Relaxed structures: BaTiO3

Shear strain was applied to BaTiO3 between [010] and [001]. The strain is the decrease of the right angle between them, in hundredths of a radian. Only the atoms relaxed in the strained cells.

BaTiO3 (Amm2), relaxed in optPBE-vdW (VASP):
{"group": "Amm2", "cell": {"a": 3.995, "b": 5.768, "c": 5.803}, "sites": [["Ba", "2a", 0, 0, 0.0101], ["O", "2a", 0, 0, 0.4908], ["O", "4e", 0.5, 0.2434, 0.7381], ["Ti", "2b", 0.5, 0, 0.5256]]}

BaTiO3 (Amm2), +1.5% shear strain between [010] and [001], relaxed in r2SCAN (our DFT code):
{"group": "Pm", "cell": {"a": 4.023, "b": 3.963, "c": 4.084, "beta": 90.32}, "sites": [["Ba", "1a", 0.008, 0, 0.9887], ["O", "1a", 0.4921, 0, 0.5088], ["O", "1b", 0.4964, 0.5, 0.0217], ["O", "1b", 0.9845, 0.5, 0.5061], ["Ti", "1b", 0.5218, 0.5, 0.4719]]}

BaTiO3 (Amm2), +1.5% shear strain between [010] and [001], relaxed in PBEsol (our DFT code):
{"group": "Pm", "cell": {"a": 3.977, "b": 3.95, "c": 4.037, "beta": 90.21}, "sites": [["Ba", "1a", 0.0062, 0, 0.9898], ["O", "1a", 0.4938, 0, 0.5081], ["O", "1b", 0.4966, 0.5, 0.0172], ["O", "1b", 0.9896, 0.5, 0.5069], ["Ti", "1b", 0.5166, 0.5, 0.4752]]}

BaTiO3 (Amm2), +1.5% shear strain between [010] and [001], relaxed in optPBE-vdW (VASP):
{"group": "Pm", "cell": {"a": 4.06, "b": 3.996, "c": 4.121, "beta": 90.35}, "sites": [["Ba", "1a", 0.0084, 0, 0.9881], ["O", "1a", 0.4915, 0, 0.5096], ["O", "1b", 0.496, 0.5, 0.0214], ["O", "1b", 0.9846, 0.5, 0.5067], ["Ti", "1b", 0.5222, 0.5, 0.4715]]}

BaTiO3 (Amm2), +3% shear strain between [010] and [001], relaxed in r2SCAN (our DFT code):
{"group": "Pm", "cell": {"a": 3.993, "b": 3.963, "c": 4.114, "beta": 90.32}, "sites": [["Ba", "1a", 0.0062, 0, 0.9869], ["O", "1a", 0.4933, 0, 0.509], ["O", "1b", 0.4976, 0.5, 0.0246], ["O", "1b", 0.9881, 0.5, 0.5077], ["Ti", "1b", 0.5176, 0.5, 0.469]]}

BaTiO3 (Amm2), +3% shear strain between [010] and [001], relaxed in PBEsol (our DFT code):
{"group": "Pm", "cell": {"a": 3.947, "b": 3.95, "c": 4.067, "beta": 90.21}, "sites": [["Ba", "1a", 0.9961, 0, 0.0122], ["O", "1a", 0.5041, 0, 0.4916], ["O", "1b", 0.0059, 0.5, 0.4913], ["O", "1b", 0.5016, 0.5, 0.9798], ["Ti", "1b", 0.4895, 0.5, 0.528]]}

BaTiO3 (Amm2), +3% shear strain between [010] and [001], relaxed in optPBE-vdW (VASP):
{"group": "Pm", "cell": {"a": 4.029, "b": 3.996, "c": 4.152, "beta": 90.35}, "sites": [["Ba", "1a", 0.0067, 0, 0.9863], ["O", "1a", 0.4926, 0, 0.5097], ["O", "1b", 0.4972, 0.5, 0.0241], ["O", "1b", 0.988, 0.5, 0.5082], ["Ti", "1b", 0.5183, 0.5, 0.4689]]}

BaTiO3 (Amm2), +4.5% shear strain between [010] and [001], relaxed in optPBE-vdW (VASP):
{"group": "Pm", "cell": {"a": 3.999, "b": 3.996, "c": 4.183, "beta": 90.35}, "sites": [["Ba", "1a", 0.0042, 0, 0.9838], ["O", "1a", 0.4952, 0, 0.5103], ["O", "1b", 0.4985, 0.5, 0.0269], ["O", "1b", 0.9935, 0.5, 0.5101], ["Ti", "1b", 0.5114, 0.5, 0.4661]]}
